Relaxed structures: Cu2ZnSnS4

In Cu2ZnSnS4, one Cu atom in 8 was replaced by Na, Ta or Re. All runs used one cell of 32 atoms, in which the atoms and the lattice relaxed.

Na substituting for Cu in Cu2ZnSnS4 (I-42m), 1 in 8, relaxed in r2SCAN:
{"group": "I-4", "cell": {"a": 7.682, "c": 22.052}, "sites": [["Cu", "2b", 0, 0, 0.5], ["Cu", "2c", 0, 0.5, 0.25], ["Cu", "2d", 0, 0.5, 0.75], ["Cu", "4e", 0, 0, 0.2459], ["Cu", "4f", 0, 0.5, 0.0022], ["Na", "2a", 0, 0, 0], ["S", "8g", 0.0063, 0.7469, 0.1908], ["S", "8g", 0.0072, 0.7551, 0.6948], ["S", "8g", 0.0073, 0.2488, 0.4405], ["S", "8g", 0.0073, 0.2733, 0.933], ["Sn", "8g", 0.2449, 0.2461, 0.6275], ["Zn", "8g", 0.2456, 0.2461, 0.3721]]}

Na substituting for Cu in Cu2ZnSnS4 (I-42m), 1 in 8, relaxed in PBEsol:
{"group": "I-4", "cell": {"a": 7.639, "c": 21.851}, "sites": [["Cu", "2b", 0, 0, 0.5], ["Cu", "2c", 0, 0.5, 0.25], ["Cu", "2d", 0, 0.5, 0.75], ["Cu", "4e", 0, 0, 0.2456], ["Cu", "4f", 0, 0.5, 0.0024], ["Na", "2a", 0, 0, 0], ["S", "8g", 0.008, 0.7466, 0.1917], ["S", "8g", 0.0086, 0.7553, 0.696], ["S", "8g", 0.0089, 0.2487, 0.4416], ["S", "8g", 0.0092, 0.2753, 0.9334], ["Sn", "8g", 0.2447, 0.2459, 0.6275], ["Zn", "8g", 0.2448, 0.2456, 0.3719]]}

Na substituting for Cu in Cu2ZnSnS4 (I-42m), 1 in 8, relaxed in r2SCAN+rVV10:
{"group": "I-4", "cell": {"a": 7.649, "c": 21.951}, "sites": [["Cu", "2b", 0, 0, 0.5], ["Cu", "2c", 0, 0.5, 0.25], ["Cu", "2d", 0, 0.5, 0.75], ["Cu", "4e", 0, 0, 0.2457], ["Cu", "4f", 0, 0.5, 0.0024], ["Na", "2a", 0, 0, 0], ["S", "8g", 0.0066, 0.7468, 0.1909], ["S", "8g", 0.0076, 0.7552, 0.695], ["S", "8g", 0.0078, 0.2486, 0.4407], ["S", "8g", 0.0078, 0.2732, 0.9333], ["Sn", "8g", 0.2448, 0.2461, 0.6274], ["Zn", "8g", 0.2454, 0.246, 0.3721]]}

Ta substituting for Cu in Cu2ZnSnS4 (I-42m), 1 in 8, relaxed in r2SCAN:
{"group": "I-4", "cell": {"a": 7.743, "c": 22.035}, "sites": [["Cu", "2b", 0, 0, 0.5], ["Cu", "2c", 0, 0.5, 0.25], ["Cu", "2d", 0, 0.5, 0.75], ["Cu", "4e", 0, 0, 0.2478], ["Cu", "4f", 0, 0.5, 0.0053], ["S", "8g", 0.009, 0.2467, 0.4414], ["S", "8g", 0.0096, 0.7479, 0.1924], ["S", "8g", 0.0233, 0.2517, 0.943], ["S", "8g", 0.025, 0.7522, 0.6951], ["Sn", "8g", 0.2392, 0.247, 0.6294], ["Ta", "2a", 0, 0, 0], ["Zn", "8g", 0.2326, 0.2556, 0.3719]]}

Ta substituting for Cu in Cu2ZnSnS4 (I-42m), 1 in 8, relaxed in PBEsol:
{"group": "I-4", "cell": {"a": 7.694, "c": 21.801}, "sites": [["Cu", "2b", 0, 0, 0.5], ["Cu", "2c", 0, 0.5, 0.25], ["Cu", "2d", 0, 0.5, 0.75], ["Cu", "4e", 0, 0, 0.248], ["Cu", "4f", 0, 0.5, 0.0047], ["S", "8g", 0.011, 0.2469, 0.4426], ["S", "8g", 0.0119, 0.7482, 0.1935], ["S", "8g", 0.0236, 0.2536, 0.9431], ["S", "8g", 0.0263, 0.7519, 0.696], ["Sn", "8g", 0.2398, 0.2458, 0.6295], ["Ta", "2a", 0, 0, 0], ["Zn", "8g", 0.2331, 0.2554, 0.3721]]}

Ta substituting for Cu in Cu2ZnSnS4 (I-42m), 1 in 8, relaxed in r2SCAN+rVV10:
{"group": "I-4", "cell": {"a": 7.701, "c": 21.935}, "sites": [["Cu", "2b", 0, 0, 0.5], ["Cu", "2c", 0, 0.5, 0.25], ["Cu", "2d", 0, 0.5, 0.75], ["Cu", "4e", 0, 0, 0.2475], ["Cu", "4f", 0, 0.5, 0.0046], ["S", "8g", 0.0084, 0.247, 0.4416], ["S", "8g", 0.009, 0.7477, 0.1923], ["S", "8g", 0.0234, 0.2529, 0.9427], ["S", "8g", 0.026, 0.7524, 0.6953], ["Sn", "8g", 0.238, 0.2475, 0.6294], ["Ta", "2a", 0, 0, 0], ["Zn", "8g", 0.2326, 0.256, 0.3721]]}

Re substituting for Cu in Cu2ZnSnS4 (I-42m), 1 in 8, spin-polarized, relaxed in r2SCAN:
{"group": "I-4", "cell": {"a": 7.716, "c": 21.753}, "sites": [["Cu", "2b", 0, 0, 0.5], ["Cu", "2c", 0, 0.5, 0.25], ["Cu", "2d", 0, 0.5, 0.75], ["Cu", "4e", 0, 0, 0.2486], ["Cu", "4f", 0, 0.5, 0.0019], ["Re", "2a", 0, 0, 0], ["S", "8g", 0.0065, 0.7492, 0.1917], ["S", "8g", 0.0076, 0.2487, 0.4418], ["S", "8g", 0.0187, 0.2478, 0.945], ["S", "8g", 0.022, 0.7506, 0.6935], ["Sn", "8g", 0.2401, 0.2498, 0.6272], ["Zn", "8g", 0.2385, 0.2567, 0.3737]]}

Re substituting for Cu in Cu2ZnSnS4 (I-42m), 1 in 8, spin-polarized, relaxed in PBEsol:
{"group": "I-4", "cell": {"a": 7.667, "c": 21.583}, "sites": [["Cu", "2b", 0, 0, 0.5], ["Cu", "2c", 0, 0.5, 0.25], ["Cu", "2d", 0, 0.5, 0.75], ["Cu", "4e", 0, 0, 0.2486], ["Cu", "4f", 0, 0.5, 0.0018], ["Re", "2a", 0, 0, 0], ["S", "8g", 0.0082, 0.7491, 0.1927], ["S", "8g", 0.0088, 0.2488, 0.4429], ["S", "8g", 0.0209, 0.2482, 0.9454], ["S", "8g", 0.0242, 0.7508, 0.6947], ["Sn", "8g", 0.2397, 0.2501, 0.6274], ["Zn", "8g", 0.2375, 0.2567, 0.3737]]}

Re substituting for Cu in Cu2ZnSnS4 (I-42m), 1 in 8, spin-polarized, relaxed in r2SCAN+rVV10:
{"group": "I-4", "cell": {"a": 7.682, "c": 21.643}, "sites": [["Cu", "2b", 0, 0, 0.5], ["Cu", "2c", 0, 0.5, 0.25], ["Cu", "2d", 0, 0.5, 0.75], ["Cu", "4e", 0, 0, 0.2484], ["Cu", "4f", 0, 0.5, 0.0016], ["Re", "2a", 0, 0, 0], ["S", "8g", 0.0063, 0.749, 0.1916], ["S", "8g", 0.0071, 0.2487, 0.442], ["S", "8g", 0.019, 0.2488, 0.9449], ["S", "8g", 0.0229, 0.7509, 0.6938], ["Sn", "8g", 0.2393, 0.2504, 0.6272], ["Zn", "8g", 0.2386, 0.2569, 0.374]]}
